Crystal record: Pt2AuPd5 (I4/mmm)

This crystal was built from Pt2AuCu5 (I4/mmm) by replacing Cu by Pd.

The geometry is from r2SCAN (VASP, 500 eV cutoff) under symmetry constraints. Values from PBEsol (VASP) and the machine-learned potential PET-OMAD-S follow a separate relaxation.

Computing times, on virtual CPUs of a shared Intel Xeon server
Method | k-points | One run
r2SCAN (VASP) | 10×10×10 | 2.7 min on 16 CPUs
PBEsol (VASP) | 10×10×10 | 71 s on 4 CPUs
r2SCAN-L (VASP) | 10×10×10 | 2.6 min on 8 CPUs
PET-OMAD-S | n/a | under 1 s on 1 CPU
One run is the wall time to compute the 8-atom cell from scratch, at fixed geometry with those k-points, plus any analysis of its bands, orbitals and charges, which differs between methods.

The density of states is a broadened average over interpolated bands, and can be 20% or more from the value at the Fermi level itself.

data_Pt2AuPd5
_symmetry_space_group_name_H-M 'I4/mmm'
_symmetry_Int_Tables_number 139
_cell_length_a 5.58
_cell_length_b 5.58
_cell_length_c 7.882
_cell_angle_alpha 90
_cell_angle_beta 90
_cell_angle_gamma 90
loop_
_atom_site_label
_atom_site_fract_x
_atom_site_fract_y
_atom_site_fract_z
Pd1 0 0 0
Pd2 0.25 0.25 0.25
Pt1 0 0.5 0
Au1 0 0 0.5

Method | Formation energy (eV/atom) | Volume per atom (Å³) | Bulk modulus (GPa) | Density of states within 0.4 eV of E_F (states/eV per atom)
r2SCAN | −0.026 | 15.34 | n/a | 1.42
PBEsol | −0.019 | 14.91 | n/a | 1.47
PET-OMAD-S | −0.027 | 14.90 | 206 | n/a

It has no band gap in r2SCAN, and the states at the Fermi level are mainly Pd d and Pt d.

At 0 K, PET-OMAD-S finds no imaginary vibration in a supercell of 64 atoms.